Relaxed structures: TiPdSi2

Biaxial strain was applied to TiPdSi2 in the (100) plane. Positive strain is tensile. Indices refer to the conventional cell of the ordered crystal (Pmc21). The atoms and the rest of the lattice relaxed, so that the only stress is the imposed one.

TiPdSi2 (Pmc21), -1% biaxial strain in the (100) plane, relaxed in PBEsol (GPAW):
{"group": "Pmc2_1", "cell": {"a": 3.775, "b": 4.718, "c": 6.476}, "sites": [["Pd", "2b", 0.5, 0.3775, 0.3212], ["Si", "2a", 0, 0.4102, 0.0487], ["Si", "2b", 0.5, 0.1038, 0.9533], ["Ti", "2a", 0, 0.1047, 0.6768]]}

TiPdSi2 (Pmc21), -0.5% biaxial strain in the (100) plane, relaxed in PBEsol (GPAW):
{"group": "Pmc2_1", "cell": {"a": 3.752, "b": 4.742, "c": 6.509}, "sites": [["Pd", "2b", 0.5, 0.3778, 0.3221], ["Si", "2a", 0, 0.4092, 0.0496], ["Si", "2b", 0.5, 0.1028, 0.9523], ["Ti", "2a", 0, 0.1058, 0.6759]]}

TiPdSi2 (Pmc21), +0.5% biaxial strain in the (100) plane, relaxed in PBEsol (GPAW):
{"group": "Pmc2_1", "cell": {"a": 3.705, "b": 4.79, "c": 6.574}, "sites": [["Pd", "2b", 0.5, 0.3791, 0.3244], ["Si", "2a", 0, 0.4069, 0.0517], ["Si", "2b", 0.5, 0.1006, 0.9499], ["Ti", "2a", 0, 0.1077, 0.6739]]}

TiPdSi2 (Pmc21), +1% biaxial strain in the (100) plane, relaxed in PBEsol (GPAW):
{"group": "Pmc2_1", "cell": {"a": 3.682, "b": 4.814, "c": 6.607}, "sites": [["Pd", "2b", 0.5, 0.3801, 0.3258], ["Si", "2a", 0, 0.4056, 0.0528], ["Si", "2b", 0.5, 0.0993, 0.9485], ["Ti", "2a", 0, 0.1085, 0.6728]]}

TiPdSi2 (Pmc21), +1% biaxial strain in the (100) plane, other dimensions held, relaxed in PBEsol (GPAW):
{"group": "Pmc2_1", "cell": {"a": 3.728, "b": 4.814, "c": 6.607}, "sites": [["Pd", "2b", 0.5, 0.3792, 0.3247], ["Si", "2a", 0, 0.4068, 0.0523], ["Si", "2b", 0.5, 0.1009, 0.9495], ["Ti", "2a", 0, 0.1072, 0.6734]]}
